KGeSb (P63mc)

KGeSb was built from KSnSb (P63mc) by replacing Sn by Ge.

r2SCAN: meta-GGA DFT (our DFT code), gave the structure
G0W0@PBE: many-body GW (ABINIT), at the r2SCAN geometry
PBEsol: plane-wave DFT (our DFT code), relaxed for itself
PET-OMAD-S: machine-learned potential, relaxed for itself

Computing times, on virtual CPUs of a shared Intel Xeon (Granite Rapids) server
Method | k-points | One run
r2SCAN (our DFT code) | 6×6×2 | 47 s on 1 CPU
r2SCAN (VASP) | 6×6×2 | not given
PBEsol (our DFT code) | 6×6×2 | 28 s on 1 CPU
TPSS (VASP) | 6×6×2 | not given
HSE06 (VASP) | 4×4×1 | not given
G0W0@PBE (ABINIT) | 3×3×1 | not given
PET-OMAD-S | n/a | under 1 s on 1 CPU
One run is the wall time to compute the 6-atom cell from scratch, at fixed geometry with those k-points, plus any analysis of its bands, orbitals and charges, which differs between methods.

The G0W0@PBE gap is rough, as its k-mesh is coarse.

Band gap (eV): r2SCAN gives 0.50, G0W0@PBE gives 0.41, PBEsol gives 0.23
Formation energy (eV/atom): r2SCAN gives −0.332, PBEsol gives −0.246, PET-OMAD-S gives −0.268
Volume per atom (Å³): r2SCAN gives 32.15, PBEsol gives 31.40, PET-OMAD-S gives 31.25
Bulk modulus (GPa): r2SCAN gives 29, PBEsol gives 27, PET-OMAD-S gives 27
Harmonic-mean electron mass (m_e): r2SCAN gives 0.085
Harmonic-mean hole mass (m_e): r2SCAN gives 0.29
Shear modulus (GPa): r2SCAN gives 19, PBEsol gives 17, PET-OMAD-S gives 16
Debye temperature from elasticity (K): r2SCAN gives 224, PBEsol gives 212, PET-OMAD-S gives 204

In r2SCAN the gap is nearly direct; the valence edge is mainly Sb p and Ge p; the conduction edge is mainly Ge p and Sb s.

At 0 K, PBEsol finds no imaginary vibration at the zone centre.

The crystal is hexagonal (P63mc). Its primitive cell in extended XYZ format, in Å:
6
Lattice="4.1558 0 0 -2.0779 3.599 0 0 0 12.8969" pbc="T T T"
K 0 2.399 12.766
K 2.078 1.2 6.318
Ge 0 0 3.844
Ge 0 0 10.293
Sb 0 2.399 8.983
Sb 2.078 1.2 2.535